Relaxed structures: Hf3ZrRu4

One point defect at a time was put into Hf3ZrRu4: Ru vacancy (next to 8 Hf); Hf vacancy (site 1 of 2); Hf vacancy (site 2 of 2). The perfect cell has 32 atoms. Its lattice was held, and the atoms relaxed.

Hf3ZrRu4 (Pmmm), relaxed in r2SCAN+D3(BJ):
{"group": "Pmmm", "cell": {"a": 3.229, "b": 4.554, "c": 9.111}, "sites": [["Hf", "1a", 0, 0, 0], ["Hf", "2r", 0, 0.5, 0.249], ["Ru", "1f", 0.5, 0.5, 0], ["Ru", "1h", 0.5, 0.5, 0.5], ["Ru", "2s", 0.5, 0, 0.2485], ["Zr", "1c", 0, 0, 0.5]]}

A neutral Ru vacancy (next to 8 Hf) in Hf3ZrRu4 (Pmmm), 32-atom cell, relaxed in r2SCAN:
{"group": "Fmmm", "cell": {"a": 9.147, "b": 12.968, "c": 18.299}, "sites": [["Hf", "16m", 0, 0.1228, 0.1219], ["Hf", "16m", 0, 0.1252, 0.3759], ["Hf", "16o", 0.246, 0.1229, 0], ["Ru", "4b", 0, 0, 0.5], ["Ru", "8c", 0, 0.25, 0.25], ["Ru", "8h", 0, 0.2484, 0.5], ["Ru", "8i", 0, 0, 0.249], ["Ru", "16j", 0.25, 0.25, 0.1241], ["Ru", "16n", 0.2489, 0, 0.3755], ["Zr", "16k", 0.25, 0.1249, 0.25]]}

A neutral Ru vacancy (next to 8 Hf) in Hf3ZrRu4 (Pmmm), 32-atom cell, relaxed in PBEsol:
{"group": "Fmmm", "cell": {"a": 9.081, "b": 12.879, "c": 18.168}, "sites": [["Hf", "16m", 0, 0.1228, 0.1221], ["Hf", "16m", 0, 0.1252, 0.3757], ["Hf", "16o", 0.2459, 0.123, 0], ["Ru", "4b", 0, 0, 0.5], ["Ru", "8c", 0, 0.25, 0.25], ["Ru", "8h", 0, 0.2482, 0.5], ["Ru", "8i", 0, 0, 0.2491], ["Ru", "16j", 0.25, 0.25, 0.1242], ["Ru", "16n", 0.2488, 0, 0.3753], ["Zr", "16k", 0.25, 0.125, 0.25]]}

A neutral Ru vacancy (next to 8 Hf) in Hf3ZrRu4 (Pmmm), 32-atom cell, relaxed in r2SCAN+D3(BJ):
{"group": "Fmmm", "cell": {"a": 9.108, "b": 12.915, "c": 18.222}, "sites": [["Hf", "16m", 0, 0.1227, 0.1218], ["Hf", "16m", 0, 0.1253, 0.3759], ["Hf", "16o", 0.2457, 0.1228, 0], ["Ru", "4b", 0, 0, 0.5], ["Ru", "8c", 0, 0.25, 0.25], ["Ru", "8h", 0, 0.2484, 0.5], ["Ru", "8i", 0, 0, 0.249], ["Ru", "16j", 0.25, 0.25, 0.1241], ["Ru", "16n", 0.249, 0, 0.3755], ["Zr", "16k", 0.25, 0.125, 0.25]]}

A neutral Hf vacancy (site 1 of 2) in Hf3ZrRu4 (Pmmm), 32-atom cell, relaxed in r2SCAN:
{"group": "Fmmm", "cell": {"a": 9.147, "b": 12.968, "c": 18.299}, "sites": [["Hf", "4b", 0, 0, 0.5], ["Hf", "8h", 0, 0.2419, 0], ["Hf", "16j", 0.25, 0.25, 0.124], ["Hf", "16n", 0.2392, 0, 0.1193], ["Ru", "16k", 0.25, 0.1241, 0.25], ["Ru", "16m", 0, 0.1243, 0.3756], ["Ru", "16m", 0, 0.1276, 0.1271], ["Ru", "16o", 0.2436, 0.1277, 0.5], ["Zr", "8c", 0, 0.25, 0.25], ["Zr", "8i", 0, 0, 0.2524]]}

A neutral Hf vacancy (site 1 of 2) in Hf3ZrRu4 (Pmmm), 32-atom cell, relaxed in PBEsol:
{"group": "Fmmm", "cell": {"a": 9.081, "b": 12.879, "c": 18.168}, "sites": [["Hf", "4b", 0, 0, 0.5], ["Hf", "8h", 0, 0.2418, 0], ["Hf", "16j", 0.25, 0.25, 0.1241], ["Hf", "16n", 0.2395, 0, 0.1195], ["Ru", "16k", 0.25, 0.1241, 0.25], ["Ru", "16m", 0, 0.1243, 0.3755], ["Ru", "16m", 0, 0.1273, 0.127], ["Ru", "16o", 0.2441, 0.1274, 0.5], ["Zr", "8c", 0, 0.25, 0.25], ["Zr", "8i", 0, 0, 0.2523]]}

A neutral Hf vacancy (site 1 of 2) in Hf3ZrRu4 (Pmmm), 32-atom cell, relaxed in r2SCAN+D3(BJ):
{"group": "Fmmm", "cell": {"a": 9.108, "b": 12.915, "c": 18.222}, "sites": [["Hf", "4b", 0, 0, 0.5], ["Hf", "8h", 0, 0.2417, 0], ["Hf", "16j", 0.25, 0.25, 0.124], ["Hf", "16n", 0.2392, 0, 0.1193], ["Ru", "16k", 0.25, 0.1241, 0.25], ["Ru", "16m", 0, 0.1243, 0.3756], ["Ru", "16m", 0, 0.1275, 0.1269], ["Ru", "16o", 0.244, 0.1275, 0.5], ["Zr", "8c", 0, 0.25, 0.25], ["Zr", "8i", 0, 0, 0.2523]]}

A neutral Hf vacancy (site 2 of 2) in Hf3ZrRu4 (Pmmm), 32-atom cell, relaxed in r2SCAN:
{"group": "Fmm2", "cell": {"a": 9.147, "b": 12.968, "c": 18.299}, "sites": [["Hf", "4a", 0, 0, 0.1281], ["Hf", "4a", 0, 0, 0.3744], ["Hf", "4a", 0, 0, 0.6231], ["Hf", "8b", 0.25, 0.25, 0.2504], ["Hf", "8c", 0, 0.2418, 0.8743], ["Hf", "8c", 0, 0.2497, 0.6258], ["Hf", "8d", 0.2394, 0, 0.7548], ["Ru", "8c", 0, 0.124, 0.4999], ["Ru", "8c", 0, 0.1243, 0.25], ["Ru", "8c", 0, 0.1275, 0.7474], ["Ru", "8c", 0, 0.1282, 0.0031], ["Ru", "16e", 0.2433, 0.1278, 0.3743], ["Ru", "16e", 0.2499, 0.124, 0.1257], ["Zr", "8b", 0.25, 0.25, 0.4997], ["Zr", "8d", 0.2382, 0, 0.9944]]}

A neutral Hf vacancy (site 2 of 2) in Hf3ZrRu4 (Pmmm), 32-atom cell, relaxed in PBEsol:
{"group": "Fmm2", "cell": {"a": 9.081, "b": 12.879, "c": 18.168}, "sites": [["Hf", "4a", 0, 0, 0.1279], ["Hf", "4a", 0, 0, 0.3745], ["Hf", "4a", 0, 0, 0.6231], ["Hf", "8b", 0.25, 0.25, 0.2504], ["Hf", "8c", 0, 0.2417, 0.8744], ["Hf", "8c", 0, 0.2497, 0.6257], ["Hf", "8d", 0.2397, 0, 0.7547], ["Ru", "8c", 0, 0.1241, 0.4999], ["Ru", "8c", 0, 0.1244, 0.2501], ["Ru", "8c", 0, 0.1272, 0.7477], ["Ru", "8c", 0, 0.1278, 0.0028], ["Ru", "16e", 0.2438, 0.1275, 0.3745], ["Ru", "16e", 0.2499, 0.1241, 0.1255], ["Zr", "8b", 0.25, 0.25, 0.4996], ["Zr", "8d", 0.2387, 0, 0.9946]]}

A neutral Hf vacancy (site 2 of 2) in Hf3ZrRu4 (Pmmm), 32-atom cell, relaxed in r2SCAN+D3(BJ):
{"group": "Fmm2", "cell": {"a": 9.108, "b": 12.915, "c": 18.222}, "sites": [["Hf", "4a", 0, 0, 0.1281], ["Hf", "4a", 0, 0, 0.3744], ["Hf", "4a", 0, 0, 0.6231], ["Hf", "8b", 0.25, 0.25, 0.2504], ["Hf", "8c", 0, 0.2417, 0.8743], ["Hf", "8c", 0, 0.2497, 0.6258], ["Hf", "8d", 0.2394, 0, 0.7548], ["Ru", "8c", 0, 0.124, 0.4999], ["Ru", "8c", 0, 0.1243, 0.2501], ["Ru", "8c", 0, 0.1273, 0.7476], ["Ru", "8c", 0, 0.1281, 0.0029], ["Ru", "16e", 0.2437, 0.1276, 0.3744], ["Ru", "16e", 0.2499, 0.124, 0.1256], ["Zr", "8b", 0.25, 0.25, 0.4997], ["Zr", "8d", 0.2382, 0, 0.9944]]}
